Relaxed structures: SrNiTeO6

Films of SrNiTeO6 with (11-20) faces were cut to different thicknesses. Each has the bulk's composition, and bare surfaces. Indices refer to the conventional cell of the ordered crystal (P312). The in-plane lattice was held at the bulk's, and all atoms relaxed.

The (11-20) surface of SrNiTeO6 (P312), 5.0 Å film, spin-polarized, relaxed in HSE06:
18
Lattice="5.4643 0 0 0 8.6429 0 0 0 17.4764" pbc="T T F"
O 1.392 6.075 6.586
O 1.593 2.695 6.664
O 1.253 0.026 7.182
Ni 2.391 7.255 7.434
Te 2.433 1.463 7.68
O 3.604 8.608 7.76
Sr 0.135 4.284 7.879
O 3.675 5.951 8.031
O 3.888 2.536 8.204
O 1.576 6.857 9.272
O 1.789 1.629 9.445
Sr 5.329 8.606 9.598
O 1.86 4.286 9.716
Te 3.031 5.785 9.796
Ni 3.073 2.934 10.042
O 4.211 4.348 10.295
O 3.871 7.016 10.813
O 4.072 1.753 10.89

The (11-20) surface of SrNiTeO6 (P312), 5.0 Å film, spin-polarized, relaxed in PBEsol:
18
Lattice="5.4199 0 0 0 8.6929 0 0 0 17.4764" pbc="T T F"
O 1.238 2.504 6.371
O 1.6 5.978 6.969
O 1.173 8.554 7.241
Te 2.235 1.479 7.501
Ni 2.464 7.28 7.59
O 3.566 0.102 7.714
O 3.53 2.82 7.932
Sr 0.162 4.195 7.907
O 3.937 6.204 8.252
O 1.483 1.858 9.225
O 1.89 7.167 9.544
Sr 5.258 8.542 9.569
O 1.854 4.448 9.763
Ni 2.956 2.934 9.886
Te 3.185 5.826 9.976
O 4.247 4.208 10.235
O 3.819 1.632 10.508
O 4.182 6.851 11.106

The (11-20) surface of SrNiTeO6 (P312), 5.0 Å film, spin-polarized, relaxed in r2SCAN:
18
Lattice="5.4605 0 0 0 8.6803 0 0 0 17.4764" pbc="T T F"
O 1.337 6.141 6.559
O 1.639 2.74 6.704
O 1.202 0.061 7.215
Ni 2.318 7.27 7.405
Te 2.45 1.462 7.703
O 3.58 8.598 7.755
Sr 0.153 4.341 7.89
O 3.629 5.962 7.988
O 3.96 2.486 8.243
O 1.501 6.826 9.233
O 1.831 1.622 9.488
Sr 5.308 0 9.586
O 1.881 4.258 9.722
Te 3.011 5.802 9.773
Ni 3.142 2.93 10.071
O 4.259 4.401 10.261
O 3.822 7.08 10.773
O 4.124 1.801 10.917

The (11-20) surface of SrNiTeO6 (P312), 5.0 Å film, spin-polarized, relaxed in r2SCAN+rVV10:
18
Lattice="5.4215 0 0 0 8.659 0 0 0 17.4764" pbc="T T F"
O 1.288 6.146 6.523
O 1.673 2.759 6.734
O 1.18 0.083 7.226
Ni 2.276 7.252 7.389
Te 2.453 1.456 7.723
O 3.559 8.554 7.75
Sr 0.155 4.347 7.887
O 3.57 5.926 7.961
O 3.985 2.443 8.277
O 1.437 6.772 9.199
O 1.852 1.596 9.515
Sr 5.266 0.017 9.589
O 1.863 4.224 9.727
Te 2.968 5.785 9.753
Ni 3.145 2.923 10.087
O 4.241 4.412 10.251
O 3.749 7.089 10.742
O 4.133 1.817 10.954

The (11-20) surface of SrNiTeO6 (P312), 7.5 Å film, relaxed in HSE06:
27
Lattice="5.4643 0 0 0 8.6429 0 0 0 19.9852" pbc="T T F"
O 1.689 2.583 6.42
O 1.677 6 6.703
O 1.413 8.559 7.036
Sr 0.105 4.371 7.463
Te 2.456 1.422 7.571
Ni 2.498 7.202 7.567
O 3.733 0.078 7.879
O 3.641 2.753 8.356
O 3.714 5.982 8.376
O 1.618 7.015 9.115
O 1.595 1.657 9.232
O 1.623 4.263 9.441
Ni 2.732 2.897 9.993
Te 2.732 5.718 9.993
Sr 0 8.617 9.993
O 3.841 4.263 10.544
O 3.869 1.657 10.753
O 3.846 7.015 10.87
O 1.824 2.753 11.629
O 1.75 5.982 11.609
O 1.731 0.078 12.106
Te 3.008 1.422 12.414
Ni 2.967 7.202 12.418
Sr 5.36 4.371 12.522
O 4.052 8.559 12.949
O 3.788 6 13.282
O 3.775 2.583 13.565

The (11-20) surface of SrNiTeO6 (P312), 7.5 Å film, relaxed in PBEsol:
27
Lattice="5.4199 0 0 0 8.6929 0 0 0 19.9852" pbc="T T F"
O 1.588 2.618 6.427
O 1.721 5.99 6.711
O 1.425 8.598 6.935
Sr 0.11 4.409 7.482
Ni 2.512 7.267 7.543
Te 2.426 1.442 7.552
O 3.693 0.041 7.937
O 3.634 2.778 8.336
O 3.734 6.038 8.373
O 1.589 7.065 9.096
O 1.55 1.662 9.231
O 1.581 4.283 9.449
Ni 2.71 2.91 9.993
Te 2.71 5.757 9.993
Sr 0 8.654 9.993
O 3.839 4.283 10.537
O 3.87 1.662 10.754
O 3.831 7.065 10.889
O 1.786 2.778 11.649
O 1.686 6.038 11.612
O 1.726 0.041 12.048
Te 2.994 1.442 12.433
Ni 2.908 7.267 12.443
Sr 5.31 4.409 12.503
O 3.995 8.598 13.05
O 3.699 5.99 13.274
O 3.831 2.618 13.558

The (11-20) surface of SrNiTeO6 (P312), 7.5 Å film, relaxed in r2SCAN:
27
Lattice="5.4605 0 0 0 8.6803 0 0 0 19.9852" pbc="T T F"
O 1.652 2.603 6.425
O 1.701 6.006 6.695
O 1.421 8.595 6.988
Sr 0.098 4.397 7.461
Te 2.453 1.431 7.561
Ni 2.512 7.239 7.553
O 3.72 0.058 7.92
O 3.652 2.766 8.342
O 3.74 6.016 8.379
O 1.616 7.052 9.109
O 1.58 1.663 9.228
O 1.61 4.285 9.439
Ni 2.73 2.91 9.993
Te 2.73 5.746 9.993
Sr 0 8.645 9.993
O 3.85 4.285 10.547
O 3.88 1.663 10.757
O 3.844 7.052 10.876
O 1.808 2.766 11.643
O 1.721 6.016 11.606
O 1.74 0.058 12.065
Te 3.008 1.431 12.424
Ni 2.948 7.239 12.433
Sr 5.362 4.397 12.524
O 4.039 8.595 12.997
O 3.759 6.006 13.291
O 3.809 2.603 13.56

The (11-20) surface of SrNiTeO6 (P312), 7.5 Å film, relaxed in r2SCAN+rVV10:
27
Lattice="5.4215 0 0 0 8.659 0 0 0 19.9852" pbc="T T F"
O 1.645 2.601 6.427
O 1.721 5.979 6.694
O 1.424 8.57 6.978
Sr 0.097 4.387 7.457
Te 2.443 1.429 7.564
Ni 2.518 7.221 7.552
O 3.713 0.061 7.934
O 3.638 2.764 8.348
O 3.74 6.008 8.392
O 1.606 7.035 9.097
O 1.565 1.657 9.227
O 1.595 4.274 9.432
Ni 2.711 2.903 9.993
Te 2.711 5.733 9.993
Sr 0 8.616 9.993
O 3.827 4.274 10.553
O 3.856 1.657 10.758
O 3.815 7.035 10.888
O 1.783 2.764 11.637
O 1.682 6.008 11.593
O 1.709 0.061 12.052
Te 2.979 1.429 12.422
Ni 2.904 7.221 12.433
Sr 5.325 4.387 12.528
O 3.997 8.57 13.007
O 3.7 5.979 13.291
O 3.777 2.601 13.559

The (11-20) surface of SrNiTeO6 (P312), 10.0 Å film, relaxed in HSE06:
36
Lattice="5.4643 0 0 0 8.6429 0 0 0 22.494" pbc="T T F"
O 1.695 2.607 6.429
O 1.617 6.009 6.721
O 1.326 8.577 7.119
Sr 0.083 4.376 7.519
Te 2.419 1.435 7.591
Ni 2.442 7.209 7.582
O 3.695 0.078 7.796
O 3.661 2.691 8.417
O 3.718 6.02 8.375
O 1.582 6.983 9.132
O 1.559 1.671 9.247
O 1.665 4.274 9.42
Sr 5.304 8.627 9.778
Ni 2.718 2.885 10.029
Te 2.763 5.724 10.004
O 3.843 4.259 10.592
O 3.735 1.598 10.878
O 3.75 7.083 10.911
O 1.715 2.762 11.584
O 1.73 5.92 11.616
O 1.621 8.58 11.902
Te 2.701 1.403 12.49
Ni 2.747 7.206 12.465
Sr 0.161 4.305 12.716
O 3.8 8.596 13.074
O 3.905 5.992 13.247
O 3.883 2.661 13.362
O 1.747 1.699 14.119
O 1.803 7.013 14.077
O 1.77 4.4 14.698
Ni 3.023 2.888 14.912
Te 3.045 5.756 14.903
Sr 5.381 0.055 14.975
O 4.139 4.256 15.375
O 3.847 1.688 15.773
O 3.77 6.928 16.065

The (11-20) surface of SrNiTeO6 (P312), 10.0 Å film, relaxed in PBEsol:
36
Lattice="5.4199 0 0 0 8.6929 0 0 0 22.494" pbc="T T F"
O 1.644 2.641 6.415
O 1.67 6.008 6.719
O 1.373 8.611 6.991
Sr 0.108 4.404 7.504
Te 2.424 1.449 7.558
Ni 2.479 7.266 7.552
O 3.686 0.036 7.87
O 3.681 2.715 8.388
O 3.761 6.066 8.368
O 1.596 7.064 9.121
O 1.531 1.675 9.221
O 1.641 4.303 9.402
Sr 5.285 8.677 9.842
Ni 2.702 2.9 10.014
Te 2.763 5.763 9.995
O 3.845 4.272 10.593
O 3.728 1.614 10.882
O 3.762 7.119 10.942
O 1.658 2.773 11.552
O 1.692 5.961 11.612
O 1.575 8.618 11.901
Te 2.657 1.417 12.499
Ni 2.718 7.246 12.48
Sr 0.135 4.331 12.652
O 3.779 8.649 13.092
O 3.889 6.021 13.273
O 3.824 2.717 13.373
O 1.659 1.719 14.126
O 1.739 7.061 14.106
O 1.734 4.383 14.624
Ni 2.941 2.92 14.942
Te 2.996 5.795 14.936
Sr 5.312 0.057 14.99
O 4.047 4.264 15.503
O 3.75 1.661 15.776
O 3.776 6.988 16.08

The (11-20) surface of SrNiTeO6 (P312), 10.0 Å film, relaxed in r2SCAN:
36
Lattice="5.4605 0 0 0 8.6803 0 0 0 22.494" pbc="T T F"
O 1.681 2.626 6.417
O 1.648 6.012 6.715
O 1.342 8.611 7.063
Sr 0.085 4.39 7.507
Te 2.43 1.442 7.569
Ni 2.463 7.244 7.564
O 3.694 0.055 7.834
O 3.686 2.701 8.393
O 3.759 6.054 8.378
O 1.608 7.039 9.14
O 1.55 1.682 9.225
O 1.668 4.304 9.405
Sr 5.316 8.663 9.804
Ni 2.72 2.899 10.018
Te 2.779 5.754 10.003
O 3.862 4.275 10.595
O 3.737 1.601 10.879
O 3.771 7.111 10.929
O 1.689 2.771 11.565
O 1.724 5.941 11.615
O 1.599 8.615 11.899
Te 2.682 1.413 12.492
Ni 2.74 7.239 12.476
Sr 0.145 4.323 12.69
O 3.792 8.644 13.089
O 3.911 6.022 13.269
O 3.852 2.699 13.354
O 1.702 1.714 14.116
O 1.774 7.042 14.101
O 1.766 4.395 14.66
Ni 2.997 2.904 14.93
Te 3.031 5.782 14.925
Sr 5.375 0.05 14.987
O 4.118 4.271 15.432
O 3.813 1.672 15.779
O 3.779 6.966 16.078

The (11-20) surface of SrNiTeO6 (P312), 10.0 Å film, relaxed in r2SCAN+rVV10:
36
Lattice="5.4215 0 0 0 8.659 0 0 0 22.494" pbc="T T F"
O 1.681 2.626 6.42
O 1.661 5.987 6.722
O 1.343 8.586 7.06
Sr 0.085 4.377 7.508
Te 2.424 1.439 7.572
Ni 2.467 7.225 7.568
O 3.69 0.056 7.843
O 3.679 2.696 8.4
O 3.76 6.043 8.391
O 1.605 7.026 9.14
O 1.541 1.678 9.226
O 1.66 4.294 9.402
Sr 5.286 8.639 9.814
Ni 2.708 2.891 10.019
Te 2.767 5.74 10.007
O 3.847 4.263 10.603
O 3.719 1.597 10.883
O 3.753 7.095 10.939
O 1.668 2.766 11.555
O 1.702 5.926 11.611
O 1.575 8.593 11.891
Te 2.655 1.411 12.488
Ni 2.714 7.221 12.475
Sr 0.136 4.309 12.68
O 3.762 8.624 13.092
O 3.88 6.008 13.268
O 3.816 2.697 13.354
O 1.662 1.714 14.103
O 1.742 7.026 14.094
O 1.732 4.386 14.651
Ni 2.955 2.896 14.926
Te 2.998 5.769 14.922
Sr 5.336 0.047 14.986
O 4.079 4.256 15.434
O 3.76 1.658 15.772
O 3.741 6.955 16.074
